Relaxed structures: BeP2

In BeP2, one P atom in 48 (site 1 of 5) was replaced by Cl or Co. All runs used one cell of 72 atoms, in which the atoms and the lattice relaxed.

Cl substituting for P (site 1 of 5) in BeP2 (C2/c), 1 in 48, spin-polarized, relaxed in r2SCAN:
{"group": "C2", "cell": {"a": 21.238, "b": 10.123, "c": 10.676, "beta": 90.29}, "sites": [["Be", "4c", 0.002, 0.9753, 0.1735], ["Be", "4c", 0.0035, 0.3555, 0.6722], ["Be", "4c", 0.081, 0.6087, 0.1653], ["Be", "4c", 0.0825, 0.7346, 0.6606], ["Be", "4c", 0.0859, 0.1044, 0.5015], ["Be", "4c", 0.0869, 0.2147, 0.0007], ["Be", "4c", 0.1645, 0.4768, 0.4936], ["Be", "4c", 0.1657, 0.856, 0.9939], ["Be", "4c", 0.1684, 0.478, 0.8387], ["Be", "4c", 0.1699, 0.8578, 0.3407], ["Be", "4c", 0.2474, 0.2301, 0.3313], ["Be", "4c", 0.2485, 0.1027, 0.831], ["Cl", "2a", 0, 0.3046, 0], ["P", "2a", 0, 0.8588, 0], ["P", "2b", 0, 0.4771, 0.5], ["P", "2b", 0, 0.9852, 0.5], ["P", "4c", 0.0001, 0.853, 0.6642], ["P", "4c", 0.0015, 0.5047, 0.8048], ["P", "4c", 0.0807, 0.2293, 0.3334], ["P", "4c", 0.0828, 0.0986, 0.8315], ["P", "4c", 0.0838, 0.228, 0.6639], ["P", "4c", 0.0839, 0.0995, 0.1659], ["P", "4c", 0.0842, 0.7301, 0.0018], ["P", "4c", 0.0842, 0.6052, 0.5019], ["P", "4c", 0.0865, 0.7331, 0.3337], ["P", "4c", 0.0874, 0.6113, 0.8276], ["P", "4c", 0.1638, 0.3528, 0.0002], ["P", "4c", 0.1651, 0.4834, 0.1661], ["P", "4c", 0.1663, 0.3527, 0.3317], ["P", "4c", 0.1671, 0.3586, 0.6666], ["P", "4c", 0.1674, 0.9829, 0.5001], ["P", "4c", 0.168, 0.9723, 0.1678], ["P", "4c", 0.168, 0.8507, 0.6634], ["P", "4c", 0.1684, 0.978, 0.8302], ["P", "4c", 0.2473, 0.6058, 0.5017], ["P", "4c", 0.2492, 0.7285, 0.3306], ["P", "4c", 0.2496, 0.6051, 0.8307], ["P", "4c", 0.2497, 0.729, 0.0017]]}

Cl substituting for P (site 1 of 5) in BeP2 (C2/c), 1 in 48, spin-polarized, relaxed in PBEsol:
{"group": "C2", "cell": {"a": 21.107, "b": 10.056, "c": 10.613, "beta": 90.29}, "sites": [["Be", "4c", 0.0019, 0.9752, 0.1734], ["Be", "4c", 0.0034, 0.354, 0.6708], ["Be", "4c", 0.0812, 0.6084, 0.1656], ["Be", "4c", 0.0824, 0.7341, 0.6607], ["Be", "4c", 0.086, 0.1039, 0.5011], ["Be", "4c", 0.0863, 0.2166, 0.0004], ["Be", "4c", 0.1647, 0.4765, 0.4938], ["Be", "4c", 0.1656, 0.8557, 0.994], ["Be", "4c", 0.1686, 0.4777, 0.8387], ["Be", "4c", 0.1699, 0.8581, 0.3404], ["Be", "4c", 0.2475, 0.2298, 0.3314], ["Be", "4c", 0.2485, 0.1028, 0.8313], ["Cl", "2a", 0, 0.3112, 0], ["P", "2a", 0, 0.8598, 0], ["P", "2b", 0, 0.4766, 0.5], ["P", "2b", 0, 0.9861, 0.5], ["P", "4c", 0.0002, 0.8527, 0.6648], ["P", "4c", 0.0011, 0.5036, 0.8023], ["P", "4c", 0.0805, 0.229, 0.3343], ["P", "4c", 0.0822, 0.099, 0.8321], ["P", "4c", 0.0832, 0.1, 0.165], ["P", "4c", 0.0836, 0.2277, 0.6628], ["P", "4c", 0.0844, 0.7295, 0.0024], ["P", "4c", 0.0848, 0.6051, 0.5025], ["P", "4c", 0.087, 0.7329, 0.3329], ["P", "4c", 0.0879, 0.6107, 0.8268], ["P", "4c", 0.1636, 0.353, 0.9997], ["P", "4c", 0.1652, 0.4847, 0.1662], ["P", "4c", 0.1666, 0.3527, 0.3323], ["P", "4c", 0.1672, 0.3598, 0.6667], ["P", "4c", 0.1673, 0.9826, 0.4996], ["P", "4c", 0.1677, 0.9714, 0.1674], ["P", "4c", 0.1679, 0.8494, 0.6636], ["P", "4c", 0.1684, 0.978, 0.831], ["P", "4c", 0.2467, 0.606, 0.5022], ["P", "4c", 0.2488, 0.7287, 0.3298], ["P", "4c", 0.2493, 0.7289, 0.0023], ["P", "4c", 0.2493, 0.6048, 0.8301]]}

Co substituting for P (site 1 of 5) in BeP2 (C2/c), 1 in 48, relaxed in r2SCAN:
{"group": "C2", "cell": {"a": 21.249, "b": 10.02, "c": 10.645, "beta": 90.12}, "sites": [["Be", "4c", 0.0021, 0.977, 0.1726], ["Be", "4c", 0.0021, 0.3562, 0.6737], ["Be", "4c", 0.0804, 0.6006, 0.1642], ["Be", "4c", 0.081, 0.7297, 0.6653], ["Be", "4c", 0.0857, 0.103, 0.5019], ["Be", "4c", 0.0878, 0.2273, 0.0012], ["Be", "4c", 0.1642, 0.8567, 0.9943], ["Be", "4c", 0.1646, 0.4776, 0.4944], ["Be", "4c", 0.1686, 0.8559, 0.3389], ["Be", "4c", 0.1689, 0.4789, 0.8389], ["Be", "4c", 0.2474, 0.1039, 0.8314], ["Be", "4c", 0.2476, 0.2304, 0.3311], ["Co", "2a", 0, 0.3469, 0], ["P", "2a", 0, 0.8591, 0], ["P", "2b", 0, 0.4746, 0.5], ["P", "2b", 0, 0.9833, 0.5], ["P", "4c", 0, 0.8522, 0.6661], ["P", "4c", 0.0009, 0.4749, 0.8422], ["P", "4c", 0.0802, 0.106, 0.8339], ["P", "4c", 0.0809, 0.2297, 0.3352], ["P", "4c", 0.082, 0.106, 0.1641], ["P", "4c", 0.083, 0.2294, 0.6628], ["P", "4c", 0.0836, 0.7283, 0.0035], ["P", "4c", 0.0836, 0.6046, 0.5034], ["P", "4c", 0.085, 0.6036, 0.8334], ["P", "4c", 0.0854, 0.7277, 0.3316], ["P", "4c", 0.1662, 0.3551, 0.0008], ["P", "4c", 0.1662, 0.9814, 0.8326], ["P", "4c", 0.1663, 0.9751, 0.1664], ["P", "4c", 0.1666, 0.8496, 0.6671], ["P", "4c", 0.1666, 0.9802, 0.5009], ["P", "4c", 0.1667, 0.3532, 0.3327], ["P", "4c", 0.1667, 0.3597, 0.6669], ["P", "4c", 0.1667, 0.4848, 0.1671], ["P", "4c", 0.2478, 0.6047, 0.5014], ["P", "4c", 0.248, 0.73, 0.0016], ["P", "4c", 0.2497, 0.729, 0.3302], ["P", "4c", 0.25, 0.1054, 0.1694]]}

Co substituting for P (site 1 of 5) in BeP2 (C2/c), 1 in 48, relaxed in PBEsol:
{"group": "C2", "cell": {"a": 21.122, "b": 9.959, "c": 10.584, "beta": 90.13}, "sites": [["Be", "4c", 0.0021, 0.3563, 0.6739], ["Be", "4c", 0.0021, 0.9768, 0.1726], ["Be", "4c", 0.0804, 0.6002, 0.1644], ["Be", "4c", 0.0811, 0.7295, 0.6656], ["Be", "4c", 0.0857, 0.1031, 0.5017], ["Be", "4c", 0.0871, 0.2279, 0.0009], ["Be", "4c", 0.1642, 0.857, 0.9944], ["Be", "4c", 0.1646, 0.4774, 0.4945], ["Be", "4c", 0.1685, 0.8559, 0.3386], ["Be", "4c", 0.169, 0.4789, 0.8388], ["Be", "4c", 0.2474, 0.1039, 0.8317], ["Be", "4c", 0.2476, 0.2303, 0.3313], ["Co", "2a", 0, 0.346, 0], ["P", "2a", 0, 0.8604, 0], ["P", "2b", 0, 0.4734, 0.5], ["P", "2b", 0, 0.9844, 0.5], ["P", "4c", 0.0003, 0.852, 0.6666], ["P", "4c", 0.0009, 0.4741, 0.8432], ["P", "4c", 0.0796, 0.1062, 0.8345], ["P", "4c", 0.0804, 0.2297, 0.3358], ["P", "4c", 0.0815, 0.1061, 0.1632], ["P", "4c", 0.0826, 0.2297, 0.662], ["P", "4c", 0.0839, 0.7285, 0.0044], ["P", "4c", 0.084, 0.6044, 0.5041], ["P", "4c", 0.0854, 0.6036, 0.8332], ["P", "4c", 0.0858, 0.7274, 0.331], ["P", "4c", 0.1657, 0.3552, 0.0002], ["P", "4c", 0.1662, 0.974, 0.1663], ["P", "4c", 0.1663, 0.9816, 0.8332], ["P", "4c", 0.1664, 0.9799, 0.5004], ["P", "4c", 0.1666, 0.8484, 0.6672], ["P", "4c", 0.1667, 0.4861, 0.1671], ["P", "4c", 0.1667, 0.3609, 0.667], ["P", "4c", 0.1668, 0.3533, 0.3332], ["P", "4c", 0.2474, 0.6047, 0.5021], ["P", "4c", 0.2477, 0.7302, 0.0022], ["P", "4c", 0.2493, 0.7291, 0.3296], ["P", "4c", 0.2498, 0.6054, 0.83]]}
